Relaxed structures: ScCu2O4

In ScCu2O4, every Cu atom was replaced by Ag or Au. Each began in the structure of ScCu2O4, and the atoms and the lattice relaxed within its symmetry.

ScCu2O4 (I41/a), spin-polarized, relaxed in r2SCAN (VASP):
{"group": "I4_1/a", "origin": 2, "cell": {"a": 5.443, "c": 9.372}, "sites": [["Cu", "8d", 0, 0, 0.5], ["O", "16f", 0.1531, 0.0548, 0.3215], ["Sc", "4a", 0, 0.25, 0.125]]}

ScAg2O4 (I41/a), relaxed in PBEsol (VASP):
{"group": "I4_1/a", "origin": 2, "cell": {"a": 5.716, "c": 9.718}, "sites": [["Ag", "8d", 0, 0, 0.5], ["O", "16f", 0.1676, 0.0812, 0.3166], ["Sc", "4a", 0, 0.25, 0.125]]}

ScAu2O4 (I41/a), unstable to distortion according to a learned potential, relaxed in PBEsol (VASP):
{"group": "I4_1/a", "origin": 2, "cell": {"a": 5.789, "c": 9.747}, "sites": [["Au", "8d", 0, 0, 0.5], ["O", "16f", 0.169, 0.4217, 0.9328], ["Sc", "4a", 0, 0.25, 0.125]]}

ScAg2O4 (I41/a), held on the lattice of ScCu2O4, relaxed in r2SCAN (VASP):
{"group": "I4_1/a", "origin": 2, "cell": {"a": 5.443, "c": 9.372}, "sites": [["Ag", "8d", 0, 0, 0.5], ["O", "16f", 0.1602, 0.087, 0.3148], ["Sc", "4a", 0, 0.25, 0.125]]}

ScAg2O4 (I41/a), held on the lattice of ScCu2O4, relaxed in PBEsol (VASP):
{"group": "I4_1/a", "origin": 2, "cell": {"a": 5.423, "c": 9.326}, "sites": [["Ag", "8d", 0, 0, 0.5], ["O", "16f", 0.1605, 0.0879, 0.3144], ["Sc", "4a", 0, 0.25, 0.125]]}
